Relaxed structures: AgAlSe2

Biaxial strain was applied to AgAlSe2 in the (100) plane. Positive strain is tensile. The atoms and the rest of the lattice relaxed, so that the only stress is the imposed one.

AgAlSe2 (I-42d), -1.5% biaxial strain in the (100) plane, relaxed in PBE:
{"group": "I2_12_12_1", "cell": {"a": 5.938, "b": 6.142, "c": 10.957}, "sites": [["Ag", "4c", 0, 0.25, 0.6228], ["Al", "4c", 0, 0.25, 0.1262], ["Se", "4a", 0.2167, 0, 0.25], ["Se", "4b", 0.25, 0.4631, 0]]}

AgAlSe2 (I-42d), -3% biaxial strain in the (100) plane, relaxed in PBE:
{"group": "I2_12_12_1", "cell": {"a": 5.847, "b": 6.256, "c": 10.79}, "sites": [["Ag", "4c", 0, 0.25, 0.6199], ["Al", "4c", 0, 0.25, 0.1278], ["Se", "4a", 0.2192, 0, 0.25], ["Se", "4b", 0.25, 0.4613, 0]]}

AgAlSe2 (I-42d), -4.5% biaxial strain in the (100) plane, relaxed in PBE:
{"group": "I2_12_12_1", "cell": {"a": 5.757, "b": 6.37, "c": 10.623}, "sites": [["Ag", "4c", 0, 0.25, 0.6163], ["Al", "4c", 0, 0.25, 0.1297], ["Se", "4a", 0.2223, 0, 0.25], ["Se", "4b", 0.25, 0.459, 0]]}

AgAlSe2 (I-42d), -4.5% biaxial strain in the (100) plane, other dimensions held, relaxed in PBE:
{"group": "I2_12_12_1", "cell": {"a": 5.757, "b": 6.028, "c": 10.623}, "sites": [["Ag", "4c", 0, 0.25, 0.6205], ["Al", "4c", 0, 0.25, 0.1275], ["Se", "4a", 0.2218, 0, 0.25], ["Se", "4b", 0.25, 0.4644, 0]]}
